Relaxed structures: LiYbS2

In LiYbS2, every S atom was replaced by O, Se or Te. Each began in the structure of LiYbS2, and the atoms and the lattice relaxed within its symmetry.

LiYbS2 (R-3m), relaxed in PBEsol (VASP):
{"group": "R-3m", "cell": {"a": 3.792, "c": 18.156}, "sites": [["Li", "3a", 0, 0, 0], ["S", "6c", 0, 0, 0.2498], ["Yb", "3b", 0, 0, 0.5]]}

LiYbS2 (R-3m), relaxed in BEEF-vdW (VASP):
{"group": "R-3m", "cell": {"a": 3.843, "c": 18.441}, "sites": [["Li", "3a", 0, 0, 0], ["S", "6c", 0, 0, 0.2495], ["Yb", "3b", 0, 0, 0.5]]}

LiYbS2 (R-3m), relaxed in r2SCAN (VASP):
{"group": "R-3m", "cell": {"a": 3.824, "c": 18.377}, "sites": [["Li", "3a", 0, 0, 0], ["S", "6c", 0, 0, 0.249], ["Yb", "3b", 0, 0, 0.5]]}

LiYbS2 (R-3m), relaxed in HSE06 (VASP):
{"group": "R-3m", "cell": {"a": 3.82, "c": 18.374}, "sites": [["Li", "3a", 0, 0, 0], ["S", "6c", 0, 0, 0.2489], ["Yb", "3b", 0, 0, 0.5]]}

LiYbS2 (R-3m), relaxed in HSEsol (VASP):
{"group": "R-3m", "cell": {"a": 3.787, "c": 18.157}, "sites": [["Li", "3a", 0, 0, 0], ["S", "6c", 0, 0, 0.2494], ["Yb", "3b", 0, 0, 0.5]]}

LiYbO2 (R-3m), unstable to distortion according to a learned potential, relaxed in PBEsol (VASP):
{"group": "R-3m", "cell": {"a": 3.255, "c": 14.834}, "sites": [["Li", "3a", 0, 0, 0], ["O", "6c", 0, 0, 0.2448], ["Yb", "3b", 0, 0, 0.5]]}

LiYbO2 (R-3m), unstable to distortion according to a learned potential, relaxed in BEEF-vdW (VASP):
{"group": "R-3m", "cell": {"a": 3.296, "c": 15.055}, "sites": [["Li", "3a", 0, 0, 0], ["O", "6c", 0, 0, 0.2449], ["Yb", "3b", 0, 0, 0.5]]}

LiYbO2 (R-3m), unstable to distortion according to a learned potential, relaxed in r2SCAN (VASP):
{"group": "R-3m", "cell": {"a": 3.264, "c": 14.855}, "sites": [["Li", "3a", 0, 0, 0], ["O", "6c", 0, 0, 0.2449], ["Yb", "3b", 0, 0, 0.5]]}

LiYbO2 (R-3m), unstable to distortion according to a learned potential, relaxed in HSE06 (VASP):
{"group": "R-3m", "cell": {"a": 3.262, "c": 14.916}, "sites": [["Li", "3a", 0, 0, 0], ["O", "6c", 0, 0, 0.2442], ["Yb", "3b", 0, 0, 0.5]]}

LiYbO2 (R-3m), unstable to distortion according to a learned potential, relaxed in HSEsol (VASP):
{"group": "R-3m", "cell": {"a": 3.239, "c": 14.736}, "sites": [["Li", "3a", 0, 0, 0], ["O", "6c", 0, 0, 0.2446], ["Yb", "3b", 0, 0, 0.5]]}

LiYbSe2 (R-3m), relaxed in BEEF-vdW (VASP):
{"group": "R-3m", "cell": {"a": 4.012, "c": 19.457}, "sites": [["Li", "3a", 0, 0, 0], ["Se", "6c", 0, 0, 0.2503], ["Yb", "3b", 0, 0, 0.5]]}

LiYbSe2 (R-3m), relaxed in r2SCAN (VASP):
{"group": "R-3m", "cell": {"a": 3.984, "c": 19.341}, "sites": [["Li", "3a", 0, 0, 0], ["Se", "6c", 0, 0, 0.2496], ["Yb", "3b", 0, 0, 0.5]]}

LiYbSe2 (R-3m), relaxed in HSE06 (VASP):
{"group": "R-3m", "cell": {"a": 3.978, "c": 19.338}, "sites": [["Li", "3a", 0, 0, 0], ["Se", "6c", 0, 0, 0.2496], ["Yb", "3b", 0, 0, 0.5]]}

LiYbSe2 (R-3m), relaxed in HSEsol (VASP):
{"group": "R-3m", "cell": {"a": 3.94, "c": 19.118}, "sites": [["Li", "3a", 0, 0, 0], ["Se", "6c", 0, 0, 0.25], ["Yb", "3b", 0, 0, 0.5]]}

LiYbTe2 (R-3m), relaxed in BEEF-vdW (VASP):
{"group": "R-3m", "cell": {"a": 4.304, "c": 21.191}, "sites": [["Li", "3a", 0, 0, 0], ["Te", "6c", 0, 0, 0.2507], ["Yb", "3b", 0, 0, 0.5]]}

LiYbTe2 (R-3m), relaxed in r2SCAN (VASP):
{"group": "R-3m", "cell": {"a": 4.282, "c": 21.093}, "sites": [["Li", "3a", 0, 0, 0], ["Te", "6c", 0, 0, 0.2499], ["Yb", "3b", 0, 0, 0.5]]}

LiYbTe2 (R-3m), relaxed in HSEsol (VASP):
{"group": "R-3m", "cell": {"a": 4.221, "c": 20.806}, "sites": [["Li", "3a", 0, 0, 0], ["Te", "6c", 0, 0, 0.2506], ["Yb", "3b", 0, 0, 0.5]]}

LiYbSe2 (R-3m), held on the lattice of LiYbS2, relaxed in PBEsol (VASP):
{"group": "R-3m", "cell": {"a": 3.792, "c": 18.156}, "sites": [["Li", "3a", 0, 0, 0], ["Se", "6c", 0, 0, 0.2553], ["Yb", "3b", 0, 0, 0.5]]}

LiYbSe2 (R-3m), held on the lattice of LiYbS2, relaxed in BEEF-vdW (VASP):
{"group": "R-3m", "cell": {"a": 3.843, "c": 18.44}, "sites": [["Li", "3a", 0, 0, 0], ["Se", "6c", 0, 0, 0.2549], ["Yb", "3b", 0, 0, 0.5]]}

LiYbSe2 (R-3m), held on the lattice of LiYbS2, relaxed in r2SCAN (VASP):
{"group": "R-3m", "cell": {"a": 3.824, "c": 18.374}, "sites": [["Li", "3a", 0, 0, 0], ["Se", "6c", 0, 0, 0.2542], ["Yb", "3b", 0, 0, 0.5]]}

LiYbSe2 (R-3m), held on the lattice of LiYbS2, relaxed in HSE06 (VASP):
{"group": "R-3m", "cell": {"a": 3.82, "c": 18.374}, "sites": [["Li", "3a", 0, 0, 0], ["Se", "6c", 0, 0, 0.2543], ["Yb", "3b", 0, 0, 0.5]]}

LiYbSe2 (R-3m), held on the lattice of LiYbS2, relaxed in HSEsol (VASP):
{"group": "R-3m", "cell": {"a": 3.787, "c": 18.143}, "sites": [["Li", "3a", 0, 0, 0], ["Se", "6c", 0, 0, 0.2548], ["Yb", "3b", 0, 0, 0.5]]}
